Magnetic moments of Cr2Mn5SbO12 (C2/m)

The starting structure is that of BiMn7O12 (C2/m), with the Mn on one of its sites replaced by Cr, and Bi replaced by Sb.

VASP relaxed the atoms and the lattice in PBE+U, with PBE PAW potentials (O, Cr_pv, Mn_pv, Sb), a 520 eV cutoff, Gaussian smearing of 0.05 eV, U = 3.7 eV on Cr d, U = 3.9 eV on Mn d and 4×4×4 k-points along the computed cell's own vectors. r2SCAN was run once at that geometry, with no U, from the same starting spins. Its potential for Cr has the 3p shell in the core. The spins are collinear and spin–orbit coupling is left out, so no moment has an orbital part. An atom's moment is the part within a sphere round it, so the atoms' moments needn't add up to the cell's. In a test, such moments on V to Ni lay typically 0.2 to 0.4 μB from measured ordered moments. In a test, a search of spin orders like the one below ended with antiparallel spins for three in four known antiferromagnets, and with parallel ones for seven in eight ferromagnets.

Computing times, on virtual CPUs of a shared server
Method | k-points | Work | Runs | Total CPU time
PBE+U (VASP) | 4×4×4 | 1 cell of 20 atoms, relaxed | 5 | 2.3 h
r2SCAN (VASP) | 4×4×4 | 1 cell of 20 atoms, fixed geometry | 1 | 59 min
A total includes any relaxation, mostly from another method's geometry, and further runs for band edges, spin states, other properties or references, whose cells and meshes can differ.

A machine-learned potential finds that the relaxed structure, once disturbed, distorts and gains about 30 meV per atom or more. The PBE+U formation energy is against the pure elements, each relaxed by the same method but with no U on Cr or Mn. It includes the fitted corrections of Wang et al. (2021) that the Materials Project uses: −0.687 eV for each O, −1.999 eV for each Cr and −1.668 eV for each Mn. In a test on known compounds, such values lay typically 0.05 eV per atom from measured enthalpies, and over 0.18 in one case of ten. It doesn't show whether the crystal is stable against other compounds.

Property | Method and value
Net spin moment of the 20-atom cell | PBE+U gives 26.00 μB, r2SCAN gives 25.99 μB
Formation energy | PBE+U gives −1.982 eV/atom
Volume | PBE+U gives 10.68 Å³ per atom

In PBE+U the state given has parallel spins, and a gap at the computed k-points. Its spins started with sizes of 4 μB on Cr and 5 μB on Mn. The crystal was first relaxed from a start with parallel spins, and two other patterns of signs were then tried at that geometry. The first state is the one given. The nearest other had antiparallel spins that don't cancel, with a net moment of 4.00 μB for this cell, and lay 20 meV per atom of Cr or Mn above it. An order that wasn't tried may lie lower. The relaxation kept the symmetry of the atoms and their starting spins. Any distortions of under 0.02 Å were then averaged out.

The crystal is monoclinic (C2/m). Its 20-atom cell in POSCAR format:
Cr2Mn5SbO12
1.0
5.3323 -3.7259 -0.1402
5.3323 3.7259 -0.1402
-5.4691 0 5.5216
O Cr Mn Sb
12 2 5 1
Direct
0.1815 0.8276 0.3169
0.1724 0.8185 0.6831
0.8185 0.1724 0.6831
0.8276 0.1815 0.3169
0.7003 0.7003 0.8651
0.2997 0.2997 0.1349
0.3087 0.3087 0.4849
0.6913 0.6913 0.5151
0.867 0.4855 0.1665
0.5145 0.133 0.8335
0.133 0.5145 0.8335
0.4855 0.867 0.1665
0 0.5 0
0.5 0 0
0.5 0.5 0.5
0 0 0.5
0.5 0.5 0
0.5 0 0.5
0 0.5 0.5
0 0 0

Spin moments in μB, in the same order of atoms:
PBE+U: −0.07 −0.07 −0.07 −0.07 −0.05 −0.05 −0.06 −0.06 0.00 0.00 0.00 0.00 2.95 2.95 4.00 3.99 3.94 3.87 3.87 0.05
r2SCAN: −0.01 −0.01 −0.01 −0.01 −0.01 −0.01 0.00 0.00 0.05 0.05 0.05 0.05 2.88 2.88 3.89 3.89 3.83 3.75 3.75 0.05